Relaxed structures: ScGa2Al3N6

In ScGa2Al3N6, every Al atom was replaced by B, Y or In. Each began in the structure of ScGa2Al3N6, and the atoms and the lattice relaxed within its symmetry.

ScGa2In3N6 (Cm), relaxed in PBEsol:
{"group": "Cm", "cell": {"a": 12.54, "b": 3.393, "c": 8.045, "beta": 104.53}, "sites": [["Ga", "2a", 0.0543, 0, 0.6029], ["Ga", "2a", 0.1097, 0, 0.2261], ["In", "2a", 0.2169, 0.5, 0.95], ["In", "2a", 0.2728, 0.5, 0.551], ["In", "2a", 0.4491, 0, 0.8883], ["N", "2a", 0.0242, 0.5, 0.1618], ["N", "2a", 0.0707, 0.5, 0.739], ["N", "2a", 0.1681, 0, 0.4745], ["N", "2a", 0.2334, 0, 0.1175], ["N", "2a", 0.3461, 0.5, 0.8203], ["N", "2a", 0.4118, 0.5, 0.4352], ["Sc", "2a", 0.3929, 0, 0.2835]]}
